Relaxed structures: TiOsP

One point defect at a time was put into TiOsP: P vacancy (next to 3 Os and 6 Ti); Os vacancy; He interstitial. The perfect cell has 27 atoms. Its lattice was held, and the atoms relaxed.

TiOsP (P31m), relaxed in r2SCAN (VASP):
{"group": "P31m", "cell": {"a": 6.232, "c": 3.715}, "sites": [["Os", "3c", 0, 0.747, 0.0002], ["P", "1a", 0, 0, 0.5003], ["P", "2b", "1/3", "2/3", 0.9998], ["Ti", "3c", 0, 0.4171, 0.4998]]}

A neutral P vacancy (next to 3 Os and 6 Ti) in TiOsP (P31m), 27-atom cell, relaxed in r2SCAN (VASP):
{"group": "R3", "cell": {"a": 10.795, "c": 11.146}, "sites": [["Os", "9b", 0.0818, 0.5028, 0.0221], ["Os", "9b", 0.083, 0.5032, 0.3103], ["Os", "9b", 0.0833, 0.2469, 0.0021], ["P", "3a", 0, 0, 0.3496], ["P", "3a", 0, 0, 0.9934], ["P", "9b", 0.0028, 0.6731, 0.9996], ["P", "9b", 0.0248, 0.3346, 0.83], ["Ti", "9b", 0.1768, 0.1338, 0.8102], ["Ti", "9b", 0.1839, 0.1383, 0.1755], ["Ti", "9b", 0.1957, 0.131, 0.5137]]}

A neutral P vacancy (next to 3 Os and 6 Ti) in TiOsP (P31m), 27-atom cell, relaxed in PBEsol (VASP):
{"group": "R3", "cell": {"a": 10.768, "c": 11.042}, "sites": [["Os", "9b", 0.0816, 0.5019, 0.6884], ["Os", "9b", 0.0829, 0.5032, 0.977], ["Os", "9b", 0.0832, 0.2471, 0.6687], ["P", "3a", 0, 0, 0.0147], ["P", "3a", 0, 0, 0.66], ["P", "9b", 0.0026, 0.6726, 0.6665], ["P", "9b", 0.0248, 0.3363, 0.4976], ["Ti", "9b", 0.1783, 0.1336, 0.4781], ["Ti", "9b", 0.1855, 0.1388, 0.8412], ["Ti", "9b", 0.1972, 0.1328, 0.1797]]}

A neutral Os vacancy in TiOsP (P31m), 27-atom cell, relaxed in r2SCAN (VASP):
26
Lattice="-6.2324 0 -3.7152 3.1162 5.3974 -3.7152 3.1162 -5.3974 -3.7152" pbc="T T T"
P 0.014 0.025 -9.231
P 0.017 -3.573 -7.422
P -3.103 -1.771 -7.422
Os 1.555 -0.02 -7.435
Os -0.795 1.337 -7.435
P 3.083 1.754 -7.442
P -0.022 3.547 -7.442
Ti -1.815 -3.143 -5.654
Ti 1.304 -2.239 -5.572
Ti -2.591 0.01 -5.572
P 0.025 0.043 -5.634
Ti 1.3 2.251 -5.573
Ti 3.628 0.003 -5.538
Ti -1.812 3.144 -5.538
Os -0.794 -1.376 -3.937
Os 2.312 -4.016 -3.742
Os -4.634 -0.006 -3.742
Os 1.564 0.024 -3.661
Os -0.762 1.366 -3.661
P 3.113 1.809 -3.719
P 0.011 3.6 -3.719
Os 2.336 4.046 -3.53
Ti 1.246 -2.25 -1.899
Ti -2.571 -0.046 -1.899
P -0.025 -0.043 -1.835
Ti 1.316 2.279 -1.779

A neutral He interstitial in TiOsP (P31m), 27-atom cell, relaxed in r2SCAN (VASP):
28
Lattice="-6.2324 0 -3.7152 3.1162 5.3974 -3.7152 3.1162 -5.3974 -3.7152" pbc="T T T"
P -0.088 0.003 -9.201
P 0.022 -3.569 -7.375
P 3.118 -1.778 -7.403
Os 1.542 0.016 -7.362
Os -0.806 1.412 -7.365
P 3.124 1.807 -7.398
Os -0.825 -1.372 -7.334
P -3.114 1.804 -7.339
P 0.01 3.602 -7.102
Ti -1.717 -3.367 -5.568
Ti 1.273 -2.237 -5.553
Ti 3.588 0.045 -5.56
He -2.935 -1.953 -5.504
P 0.076 -0.041 -5.455
Ti -2.457 0.203 -5.497
Ti -1.894 3.236 -5.49
Ti 1.324 2.156 -5.432
Os -4.597 -0.01 -3.995
P 3.095 -1.774 -3.898
Os -0.787 -1.395 -3.656
Os -0.757 1.377 -3.685
Os 2.348 -4.011 -3.605
Os 2.341 4.049 -3.606
Os 1.616 -0.019 -3.345
Ti 1.13 -2.332 -1.762
P -0.207 0.02 -1.795
Ti -2.628 0.051 -1.78
Ti 1.32 2.277 -1.828

A neutral He interstitial in TiOsP (P31m), 27-atom cell, relaxed in PBEsol (VASP):
28
Lattice="-6.2172 0 -3.6805 3.1086 5.3842 -3.6805 3.1086 -5.3842 -3.6805" pbc="T T T"
P -0.113 -0.024 -9.075
P 0.018 -3.569 -7.289
P 3.125 -1.777 -7.346
Os 1.547 -0.007 -7.316
Os -0.801 1.394 -7.272
P -3.102 1.803 -7.284
P 3.12 1.776 -7.34
Os -0.825 -1.369 -7.067
P 0.002 3.592 -7.051
Ti -1.74 -3.393 -5.517
Ti 1.314 -2.237 -5.495
He -3.124 -2.022 -5.451
Ti 3.611 0.034 -5.505
P 0.183 0.101 -5.394
Ti -2.457 0.223 -5.434
Ti 1.355 2.214 -5.404
Ti -1.919 3.231 -5.417
Os -4.589 -0.009 -3.933
P 3.113 -1.77 -3.847
Os -0.798 -1.387 -3.808
Os 2.349 -4.007 -3.583
Os -0.759 1.378 -3.609
Os 2.346 4.05 -3.566
Os 1.602 -0.017 -3.356
Ti 1.12 -2.309 -1.791
Ti -2.597 0.049 -1.788
P -0.198 -0.021 -1.802
Ti 1.325 2.279 -1.8
